Relaxed structures: CaZn3O4

A uniaxial stress strained CaZn3O4 along [100]. Positive strain is tensile. Indices refer to the conventional cell of the ordered crystal (I-42m). The atoms and the rest of the lattice relaxed, so that the only stress is the imposed one.

CaZn3O4 (I-42m), relaxed in LDA (SIESTA):
{"group": "I-42m", "cell": {"a": 4.703, "c": 9.059}, "sites": [["Ca", "2b", 0, 0, 0.5], ["O", "8i", 0.2284, 0.2284, 0.1352], ["Zn", "2a", 0, 0, 0], ["Zn", "4d", 0, 0.5, 0.25]]}

CaZn3O4 (I-42m), -0.5% uniaxial strain along [100], relaxed in r2SCAN (VASP):
{"group": "I222", "cell": {"a": 4.762, "b": 4.788, "c": 9.158}, "sites": [["Ca", "2c", 0, 0, 0.5], ["O", "8k", 0.2269, 0.2272, 0.1359], ["Zn", "2a", 0, 0, 0], ["Zn", "4j", 0, 0.5, 0.2501]]}

CaZn3O4 (I-42m), -0.5% uniaxial strain along [100], relaxed in PBEsol (VASP):
{"group": "I222", "cell": {"a": 4.73, "b": 4.761, "c": 9.205}, "sites": [["Ca", "2c", 0, 0, 0.5], ["O", "8k", 0.2279, 0.2282, 0.1352], ["Zn", "2a", 0, 0, 0], ["Zn", "4j", 0, 0.5, 0.2501]]}

CaZn3O4 (I-42m), -0.5% uniaxial strain along [100], relaxed in LDA (SIESTA):
{"group": "I222", "cell": {"a": 4.68, "b": 4.708, "c": 9.092}, "sites": [["Ca", "2c", 0, 0, 0.5], ["O", "8k", 0.2282, 0.2286, 0.1351], ["Zn", "2a", 0, 0, 0], ["Zn", "4j", 0, 0.5, 0.2502]]}

CaZn3O4 (I-42m), +0.5% uniaxial strain along [100], relaxed in r2SCAN (VASP):
{"group": "I222", "cell": {"a": 4.785, "b": 4.809, "c": 9.075}, "sites": [["Ca", "2c", 0, 0, 0.5], ["O", "8k", 0.227, 0.2272, 0.8639], ["Zn", "2a", 0, 0, 0], ["Zn", "4j", 0, 0.5, 0.2501]]}

CaZn3O4 (I-42m), +0.5% uniaxial strain along [100], relaxed in PBEsol (VASP):
{"group": "I222", "cell": {"a": 4.748, "b": 4.778, "c": 9.144}, "sites": [["Ca", "2c", 0, 0, 0.5], ["O", "8k", 0.2279, 0.2282, 0.8646], ["Zn", "2a", 0, 0, 0], ["Zn", "4j", 0, 0.5, 0.2501]]}

CaZn3O4 (I-42m), +0.5% uniaxial strain along [100], relaxed in LDA (SIESTA):
{"group": "I222", "cell": {"a": 4.699, "b": 4.727, "c": 9.024}, "sites": [["Ca", "2c", 0, 0, 0.5], ["O", "8k", 0.2283, 0.2286, 0.8647], ["Zn", "2a", 0, 0, 0], ["Zn", "4j", 0, 0.5, 0.2501]]}

CaZn3O4 (I-42m), +1% uniaxial strain along [100], relaxed in r2SCAN (VASP):
{"group": "I222", "cell": {"a": 4.783, "b": 4.833, "c": 9.036}, "sites": [["Ca", "2c", 0, 0, 0.5], ["O", "8k", 0.2269, 0.2273, 0.8638], ["Zn", "2a", 0, 0, 0], ["Zn", "4j", 0, 0.5, 0.2502]]}

CaZn3O4 (I-42m), +1% uniaxial strain along [100], relaxed in PBEsol (VASP):
{"group": "I222", "cell": {"a": 4.743, "b": 4.802, "c": 9.113}, "sites": [["Ca", "2c", 0, 0, 0.5], ["O", "8k", 0.2278, 0.2284, 0.8646], ["Zn", "2a", 0, 0, 0], ["Zn", "4j", 0, 0.5, 0.2503]]}

CaZn3O4 (I-42m), +1% uniaxial strain along [100], relaxed in LDA (SIESTA):
{"group": "I222", "cell": {"a": 4.697, "b": 4.75, "c": 8.986}, "sites": [["Ca", "2c", 0, 0, 0.5], ["O", "8k", 0.2282, 0.2287, 0.8647], ["Zn", "2a", 0, 0, 0], ["Zn", "4j", 0, 0.5, 0.2502]]}

CaZn3O4 (I-42m), +1% uniaxial strain along [100], other dimensions held, relaxed in r2SCAN (VASP):
{"group": "I222", "cell": {"a": 4.785, "b": 4.833, "c": 9.118}, "sites": [["Ca", "2c", 0, 0, 0.5], ["O", "8k", 0.2269, 0.2273, 0.864], ["Zn", "2a", 0, 0, 0], ["Zn", "4j", 0, 0.5, 0.2502]]}

CaZn3O4 (I-42m), +1% uniaxial strain along [100], other dimensions held, relaxed in PBEsol (VASP):
{"group": "I222", "cell": {"a": 4.754, "b": 4.802, "c": 9.175}, "sites": [["Ca", "2c", 0, 0, 0.5], ["O", "8k", 0.2279, 0.2283, 0.8647], ["Zn", "2a", 0, 0, 0], ["Zn", "4j", 0, 0.5, 0.2502]]}

CaZn3O4 (I-42m), +1% uniaxial strain along [100], other dimensions held, relaxed in LDA (SIESTA):
{"group": "I222", "cell": {"a": 4.703, "b": 4.75, "c": 9.059}, "sites": [["Ca", "2c", 0, 0, 0.5], ["O", "8k", 0.2282, 0.2287, 0.8648], ["Zn", "2a", 0, 0, 0], ["Zn", "4j", 0, 0.5, 0.2502]]}
